Relaxed structures: In5Ga2P7

In In5Ga2P7, one In atom in 10 (site 3 of 3) was replaced by Sn or Pb. All runs used one cell of 28 atoms, in which the atoms and the lattice relaxed.

In5Ga2P7 (Cm), relaxed in PBEsol (VASP):
{"group": "Cm", "cell": {"a": 7.046, "b": 28.462, "c": 4.061, "beta": 125.19}, "sites": [["Ga", "4b", 0.4979, 0.4314, 0.998], ["In", "2a", 0.4977, 0, 0.9979], ["In", "4b", 0.0021, 0.2113, 0.0019], ["In", "4b", 0.4997, 0.1395, 0.9997], ["P", "2a", 0.264, 0.5, 0.7642], ["P", "4b", 0.2225, 0.07, 0.7226], ["P", "4b", 0.2607, 0.2142, 0.7605], ["P", "4b", 0.2612, 0.3635, 0.7612]]}

In5Ga2P7 (Cm), relaxed in SCAN (GPAW):
{"group": "Cm", "cell": {"a": 7.061, "b": 28.528, "c": 4.069, "beta": 125.19}, "sites": [["Ga", "4b", 0.0023, 0.0689, 0.0027], ["In", "2a", 0.0025, 0.5, 0.0029], ["In", "4b", 0.0002, 0.3603, 0.0001], ["In", "4b", 0.4976, 0.2884, 0.9971], ["P", "2a", 0.2375, 0, 0.2379], ["P", "4b", 0.2397, 0.1371, 0.2396], ["P", "4b", 0.2399, 0.2858, 0.2393], ["P", "4b", 0.2752, 0.4299, 0.2757]]}

In5Ga2P7 (started in Cm), relaxed in PBE (SIESTA):
{"group": "Imm2", "cell": {"a": 4.141, "b": 29.009, "c": 5.87}, "sites": [["Ga", "4d", 0, 0.4312, 0.0024], ["In", "2a", 0, 0, 0.0026], ["In", "4d", 0, 0.1396, 0.0001], ["In", "4d", 0, 0.2885, 0.9974], ["P", "2b", 0, 0.5, 0.2366], ["P", "4d", 0, 0.0701, 0.2765], ["P", "4d", 0, 0.2141, 0.2397], ["P", "4d", 0, 0.3633, 0.2393]]}

Sn substituting for In (site 3 of 3) in In5Ga2P7 (Cm), 1 in 10, relaxed in PBEsol (VASP):
28
Lattice="4.1125 0 -5.7481 4.1189 0 5.7526 -2.0594 -14.2103 -2.8763" pbc="T T T"
P 4.113 -8.134 -4.371
P 4.101 -3.884 -4.373
P 4.066 0 -4.384
P -0.002 -12.21 -4.136
P 4.114 -12.215 -4.134
Ga 2.044 -12.248 -2.871
In 2.061 -8.2 -2.897
In 2.057 -3.974 -2.873
In 2.052 0 -2.818
P 2.071 -10.33 -1.495
P 6.16 -10.326 -1.496
P 2.061 -6.091 -1.484
P 6.173 -6.076 -1.495
P 2.058 -2 -1.26
P 6.174 -1.996 -1.257
In -0.002 -10.243 -0.033
In 4.116 -10.236 0.003
In -0.004 -6.017 -0.028
In 4.121 -6.01 -0.021
Ga 0.011 -1.963 0.002
Ga 4.104 -1.962 0.005
P 4.121 -8.119 1.393
P 4.13 -3.881 1.382
P 4.159 0 1.368
In 2.056 -8.193 2.848
In 2.057 -3.967 2.843
Ga 2.07 -12.248 2.878
Sn 2.056 0 2.872

Sn substituting for In (site 3 of 3) in In5Ga2P7 (Cm), 1 in 10, relaxed in PBE (SIESTA):
28
Lattice="4.1621 0 -5.8766 4.1932 0 5.8989 -2.0966 -14.5189 -2.9494" pbc="T T T"
P 4.172 -8.307 -4.461
P 4.163 -3.981 -4.466
P 4.135 0 -4.493
P -0.008 -12.473 -4.256
P 4.175 -12.468 -4.229
In 2.08 -8.37 -2.964
Ga 2.061 -12.503 -2.927
In 2.077 -4.066 -2.943
In 2.075 0 -2.891
Sn 6.248 0 -2.91
P 2.093 -10.54 -1.526
P 6.259 -10.538 -1.517
P 2.089 -6.22 -1.52
P 6.268 -6.212 -1.512
P 6.271 -2.051 -1.279
P 2.089 -2.046 -1.307
In -0.006 -10.454 -0.022
In 4.174 -10.453 0.007
In -0.004 -6.154 -0.024
In 4.177 -6.149 -0.015
Ga 0.018 -2.016 0.013
Ga 4.158 -2.016 0.022
P 4.186 -8.298 1.429
P 4.189 -3.979 1.423
P 4.208 0 1.404
In 2.093 -8.365 2.926
In 2.09 -4.065 2.927
Ga 2.115 -12.502 2.962

Pb substituting for In (site 3 of 3) in In5Ga2P7 (Cm), 1 in 10, relaxed in PBEsol (VASP):
28
Lattice="4.0747 0 -5.8046 4.082 0 5.8097 -2.041 -14.29 -2.9049" pbc="T T T"
Ga 4.07 -1.997 -5.791
P 3.955 0 -4.515
P 4.079 -8.14 -4.403
P 4.075 -3.91 -4.406
P -0.003 -12.277 -4.187
P 4.079 -12.167 -4.159
Ga 2.042 -12.287 -2.89
Ga 6.111 -12.293 -2.886
In 2.039 -8.234 -2.916
In 2.036 -3.995 -2.898
In 2.034 0 -2.848
P 2.039 -10.366 -1.508
P 6.116 -10.38 -1.501
P 6.12 -6.15 -1.498
P 2.039 -6.116 -1.504
P 6.12 -2.123 -1.254
P 2.038 -2.013 -1.282
In 4.076 -10.295 0.007
In -0.001 -10.24 -0.01
In 4.08 -6.056 -0.011
In -0.001 -6.033 -0.013
Ga 4.083 -2.003 0.015
P 4.196 0 1.292
P 4.08 -8.174 1.4
P 4.08 -3.924 1.397
In 2.04 -8.257 2.892
In 2.04 -4.05 2.895
Pb 2.038 0 2.894

Pb substituting for In (site 3 of 3) in In5Ga2P7 (Cm), 1 in 10, relaxed in SCAN (GPAW):
28
Lattice="4.0878 0 -5.822 4.0867 0 5.8212 -2.0434 -14.3177 -2.9106" pbc="T T T"
Ga 4.084 -2.008 -5.809
P 3.978 0 -4.526
P 4.089 -8.151 -4.41
P 4.092 -3.933 -4.412
P -0.001 -12.3 -4.217
P 4.088 -12.177 -4.179
Ga 2.047 -12.303 -2.9
Ga 6.127 -12.31 -2.899
In 2.044 -8.242 -2.925
In 2.044 -4.008 -2.91
In 2.045 0 -2.873
P 2.041 -10.369 -1.506
P 6.135 -10.385 -1.502
P 6.132 -6.166 -1.499
P 2.041 -6.126 -1.505
P 6.132 -2.14 -1.268
P 2.042 -2.017 -1.306
In 0.001 -10.25 -0.005
In 4.088 -10.309 0
In 4.087 -6.076 -0.014
In -0.002 -6.05 -0.011
Ga 4.091 -2.014 0.01
P 4.198 0 1.293
P 4.084 -8.191 1.405
P 4.085 -3.949 1.405
In 2.042 -8.268 2.899
In 2.045 -4.068 2.905
Pb 2.044 0 2.909

Pb substituting for In (site 3 of 3) in In5Ga2P7 (Cm), 1 in 10, relaxed in PBE (SIESTA):
28
Lattice="4.1588 0 -5.9205 4.1646 0 5.9246 -2.0823 -14.5698 -2.9623" pbc="T T T"
Ga 4.155 -2.041 -5.906
P 4.043 0 -4.607
P 4.162 -8.3 -4.487
P 4.162 -3.995 -4.49
P -0.002 -12.517 -4.28
P 4.163 -12.4 -4.243
In 2.079 -8.39 -2.976
In 2.078 -4.075 -2.958
Ga 2.084 -12.523 -2.947
Ga 6.237 -12.529 -2.944
In 2.078 0 -2.914
P 2.079 -10.561 -1.534
P 6.244 -10.575 -1.528
P 6.244 -6.27 -1.524
P 2.079 -6.234 -1.532
P 6.245 -2.17 -1.28
P 2.08 -2.053 -1.318
In 4.16 -10.495 0.004
In 0 -10.44 -0.008
In -0.001 -6.157 -0.014
In 4.161 -6.18 -0.014
Ga 4.166 -2.047 0.015
P 4.278 0 1.316
P 4.161 -8.336 1.43
P 4.162 -4.009 1.428
In 2.081 -8.413 2.948
In 2.082 -4.13 2.955
Pb 2.08 0 2.956
